Relaxed structures: Sr4Fe4O11

In Sr4Fe4O11, one O atom in 22 (site 1 of 3) was replaced by N, F or S. All runs used one cell of 38 atoms, in which the atoms and the lattice relaxed.

Sr4Fe4O11 (Cmmm), spin-polarized, not the ground state, relaxed in r2SCAN:
{"group": "Cmmm", "cell": {"a": 7.662, "b": 10.955, "c": 5.46}, "sites": [["Fe", "4e", 0.25, 0.25, 0], ["Fe", "4h", 0.2492, 0.5, 0.5], ["O", "2c", 0, 0.5, 0.5], ["O", "4i", 0, 0.27, 0], ["O", "16r", 0.2245, 0.1203, 0.2614], ["Sr", "2a", 0, 0, 0], ["Sr", "2b", 0, 0.5, 0], ["Sr", "4j", 0, 0.2603, 0.5]]}

Sr4Fe4O11 (Cmmm), spin-polarized, not the ground state, relaxed in PBEsol:
{"group": "Cmmm", "cell": {"a": 7.508, "b": 10.797, "c": 5.379}, "sites": [["Fe", "4e", 0.25, 0.25, 0], ["Fe", "4h", 0.2451, 0.5, 0.5], ["O", "2c", 0, 0.5, 0.5], ["O", "4i", 0, 0.2658, 0], ["O", "16r", 0.2302, 0.1216, 0.258], ["Sr", "2a", 0, 0, 0], ["Sr", "2b", 0, 0.5, 0], ["Sr", "4j", 0, 0.2581, 0.5]]}

Sr4Fe4O11 (Cmmm), spin-polarized, not the ground state, relaxed in HSE06:
{"group": "Cmmm", "cell": {"a": 7.736, "b": 10.943, "c": 5.456}, "sites": [["Fe", "4e", 0.25, 0.25, 0], ["Fe", "4h", 0.2475, 0.5, 0.5], ["O", "2c", 0, 0.5, 0.5], ["O", "4i", 0, 0.2716, 0], ["O", "16r", 0.2224, 0.1186, 0.2645], ["Sr", "2a", 0, 0, 0], ["Sr", "2b", 0, 0.5, 0], ["Sr", "4j", 0, 0.2596, 0.5]]}

Sr4Fe4O11 (Cmmm), spin-polarized, not the ground state, relaxed in HSEsol:
{"group": "Cmmm", "cell": {"a": 7.657, "b": 10.842, "c": 5.403}, "sites": [["Fe", "4e", 0.25, 0.25, 0], ["Fe", "4h", 0.2483, 0.5, 0.5], ["O", "2c", 0, 0.5, 0.5], ["O", "4i", 0, 0.2712, 0], ["O", "16r", 0.2228, 0.1188, 0.2643], ["Sr", "2a", 0, 0, 0], ["Sr", "2b", 0, 0.5, 0], ["Sr", "4j", 0, 0.26, 0.5]]}

N substituting for O (site 1 of 3) in Sr4Fe4O11 (Cmmm), 1 in 22, spin-polarized, not the ground state, relaxed in r2SCAN:
{"group": "Immm", "cell": {"a": 7.649, "b": 10.918, "c": 10.953}, "sites": [["Fe", "4e", 0.2372, 0.5, 0.5], ["Fe", "4f", 0.249, 0, 0.5], ["Fe", "8k", 0.25, 0.25, 0.25], ["N", "2b", 0, 0.5, 0.5], ["O", "2c", 0, 0, 0.5], ["O", "8l", 0, 0.2482, 0.2684], ["O", "16o", 0.2247, 0.3803, 0.1202], ["O", "16o", 0.2272, 0.1186, 0.1196], ["Sr", "4g", 0, 0.2478, 0], ["Sr", "4h", 0, 0.2481, 0.5], ["Sr", "4i", 0, 0, 0.2584], ["Sr", "4j", 0, 0.5, 0.2576]]}

N substituting for O (site 1 of 3) in Sr4Fe4O11 (Cmmm), 1 in 22, spin-polarized, not the ground state, relaxed in HSE06:
{"group": "Immm", "cell": {"a": 7.712, "b": 10.916, "c": 10.947}, "sites": [["Fe", "4e", 0.2479, 0.5, 0.5], ["Fe", "4f", 0.2371, 0, 0.5], ["Fe", "8k", 0.25, 0.25, 0.25], ["N", "2c", 0, 0, 0.5], ["O", "2b", 0, 0.5, 0.5], ["O", "8l", 0, 0.2526, 0.2699], ["O", "16o", 0.2222, 0.1179, 0.1184], ["O", "16o", 0.2259, 0.3829, 0.1179], ["Sr", "4g", 0, 0.2519, 0], ["Sr", "4h", 0, 0.2521, 0.5], ["Sr", "4i", 0, 0, 0.2568], ["Sr", "4j", 0, 0.5, 0.2582]]}

N substituting for O (site 1 of 3) in Sr4Fe4O11 (Cmmm), 1 in 22, spin-polarized, not the ground state, relaxed in HSEsol:
{"group": "Immm", "cell": {"a": 7.633, "b": 10.814, "c": 10.848}, "sites": [["Fe", "4e", 0.2486, 0.5, 0.5], ["Fe", "4f", 0.2376, 0, 0.5], ["Fe", "8k", 0.25, 0.25, 0.25], ["N", "2c", 0, 0, 0.5], ["O", "2b", 0, 0.5, 0.5], ["O", "8l", 0, 0.2525, 0.2697], ["O", "16o", 0.2225, 0.1181, 0.1187], ["O", "16o", 0.2262, 0.3828, 0.1181], ["Sr", "4g", 0, 0.2519, 0], ["Sr", "4h", 0, 0.2523, 0.5], ["Sr", "4i", 0, 0, 0.2571], ["Sr", "4j", 0, 0.5, 0.2586]]}

F substituting for O (site 1 of 3) in Sr4Fe4O11 (Cmmm), 1 in 22, spin-polarized, not the ground state, relaxed in r2SCAN:
{"group": "Immm", "cell": {"a": 7.645, "b": 10.935, "c": 10.963}, "sites": [["F", "2c", 0, 0, 0.5], ["Fe", "4e", 0.2498, 0.5, 0.5], ["Fe", "4f", 0.2171, 0.5, 0], ["Fe", "8k", 0.25, 0.25, 0.25], ["O", "2b", 0, 0.5, 0.5], ["O", "8l", 0, 0.2496, 0.2709], ["O", "16o", 0.2243, 0.1192, 0.1205], ["O", "16o", 0.2247, 0.3814, 0.1193], ["Sr", "4g", 0, 0.2484, 0], ["Sr", "4h", 0, 0.2503, 0.5], ["Sr", "4i", 0, 0, 0.262], ["Sr", "4j", 0, 0.5, 0.2614]]}

F substituting for O (site 1 of 3) in Sr4Fe4O11 (Cmmm), 1 in 22, spin-polarized, not the ground state, relaxed in PBEsol:
{"group": "Immm", "cell": {"a": 7.506, "b": 10.79, "c": 10.824}, "sites": [["F", "2b", 0, 0.5, 0.5], ["Fe", "4e", 0.2158, 0, 0], ["Fe", "4f", 0.2458, 0, 0.5], ["Fe", "8k", 0.25, 0.25, 0.25], ["O", "2c", 0, 0, 0.5], ["O", "8l", 0, 0.252, 0.2671], ["O", "16o", 0.2269, 0.1207, 0.1212], ["O", "16o", 0.2306, 0.3796, 0.1216], ["Sr", "4g", 0, 0.2528, 0], ["Sr", "4h", 0, 0.2512, 0.5], ["Sr", "4i", 0, 0, 0.26], ["Sr", "4j", 0, 0.5, 0.261]]}

F substituting for O (site 1 of 3) in Sr4Fe4O11 (Cmmm), 1 in 22, spin-polarized, not the ground state, relaxed in HSE06:
{"group": "Immm", "cell": {"a": 7.701, "b": 10.93, "c": 10.955}, "sites": [["F", "2b", 0, 0.5, 0.5], ["Fe", "4e", 0.2171, 0, 0], ["Fe", "4f", 0.2483, 0, 0.5], ["Fe", "8k", 0.25, 0.25, 0.25], ["O", "2c", 0, 0, 0.5], ["O", "8l", 0, 0.2511, 0.273], ["O", "16o", 0.2222, 0.3826, 0.1187], ["O", "16o", 0.2222, 0.1176, 0.1184], ["Sr", "4g", 0, 0.2517, 0], ["Sr", "4h", 0, 0.2499, 0.5], ["Sr", "4i", 0, 0, 0.2608], ["Sr", "4j", 0, 0.5, 0.2613]]}

F substituting for O (site 1 of 3) in Sr4Fe4O11 (Cmmm), 1 in 22, spin-polarized, not the ground state, relaxed in HSEsol:
{"group": "Immm", "cell": {"a": 7.62, "b": 10.827, "c": 10.856}, "sites": [["F", "2b", 0, 0.5, 0.5], ["Fe", "4e", 0.2168, 0, 0], ["Fe", "4f", 0.2491, 0, 0.5], ["Fe", "8k", 0.25, 0.25, 0.25], ["O", "2c", 0, 0, 0.5], ["O", "8l", 0, 0.2508, 0.2726], ["O", "16o", 0.2224, 0.3825, 0.1189], ["O", "16o", 0.223, 0.1177, 0.1186], ["Sr", "4g", 0, 0.2516, 0], ["Sr", "4h", 0, 0.25, 0.5], ["Sr", "4i", 0, 0, 0.2612], ["Sr", "4j", 0, 0.5, 0.2619]]}

S substituting for O (site 1 of 3) in Sr4Fe4O11 (Cmmm), 1 in 22, spin-polarized, not the ground state, relaxed in r2SCAN:
{"group": "Immm", "cell": {"a": 7.82, "b": 10.964, "c": 10.996}, "sites": [["Fe", "4e", 0.218, 0, 0], ["Fe", "4f", 0.2453, 0, 0.5], ["Fe", "8k", 0.25, 0.25, 0.25], ["O", "2c", 0, 0, 0.5], ["O", "8l", 0, 0.2574, 0.2729], ["O", "16o", 0.2078, 0.1182, 0.1195], ["O", "16o", 0.2283, 0.3811, 0.1193], ["S", "2b", 0, 0.5, 0.5], ["Sr", "4g", 0, 0.2523, 0], ["Sr", "4h", 0, 0.2381, 0.5], ["Sr", "4i", 0, 0, 0.2592], ["Sr", "4j", 0, 0.5, 0.2464]]}

S substituting for O (site 1 of 3) in Sr4Fe4O11 (Cmmm), 1 in 22, spin-polarized, not the ground state, relaxed in PBEsol:
{"group": "Immm", "cell": {"a": 7.635, "b": 10.844, "c": 10.873}, "sites": [["Fe", "4e", 0.2185, 0, 0], ["Fe", "4f", 0.245, 0, 0.5], ["Fe", "8k", 0.25, 0.25, 0.25], ["O", "2c", 0, 0, 0.5], ["O", "8l", 0, 0.2593, 0.2701], ["O", "16o", 0.2095, 0.1203, 0.1214], ["O", "16o", 0.2344, 0.3798, 0.1204], ["S", "2b", 0, 0.5, 0.5], ["Sr", "4g", 0, 0.2542, 0], ["Sr", "4h", 0, 0.2386, 0.5], ["Sr", "4i", 0, 0, 0.2598], ["Sr", "4j", 0, 0.5, 0.2453]]}

S substituting for O (site 1 of 3) in Sr4Fe4O11 (Cmmm), 1 in 22, spin-polarized, not the ground state, relaxed in HSE06:
{"group": "Immm", "cell": {"a": 7.848, "b": 10.954, "c": 10.982}, "sites": [["Fe", "4e", 0.2173, 0, 0], ["Fe", "4f", 0.2444, 0, 0.5], ["Fe", "8k", 0.25, 0.25, 0.25], ["O", "2c", 0, 0, 0.5], ["O", "8l", 0, 0.2568, 0.2736], ["O", "16o", 0.2078, 0.1174, 0.1187], ["O", "16o", 0.2263, 0.3824, 0.1179], ["S", "2b", 0, 0.5, 0.5], ["Sr", "4g", 0, 0.2517, 0], ["Sr", "4h", 0, 0.2382, 0.5], ["Sr", "4i", 0, 0, 0.2583], ["Sr", "4j", 0, 0.5, 0.2463]]}

S substituting for O (site 1 of 3) in Sr4Fe4O11 (Cmmm), 1 in 22, spin-polarized, not the ground state, relaxed in HSEsol:
{"group": "Immm", "cell": {"a": 7.765, "b": 10.852, "c": 10.882}, "sites": [["Fe", "4e", 0.2164, 0, 0], ["Fe", "4f", 0.2451, 0, 0.5], ["Fe", "8k", 0.25, 0.25, 0.25], ["O", "2c", 0, 0, 0.5], ["O", "8l", 0, 0.257, 0.2733], ["O", "16o", 0.208, 0.1175, 0.1188], ["O", "16o", 0.2268, 0.3823, 0.118], ["S", "2b", 0, 0.5, 0.5], ["Sr", "4g", 0, 0.2519, 0], ["Sr", "4h", 0, 0.238, 0.5], ["Sr", "4i", 0, 0, 0.2588], ["Sr", "4j", 0, 0.5, 0.2464]]}
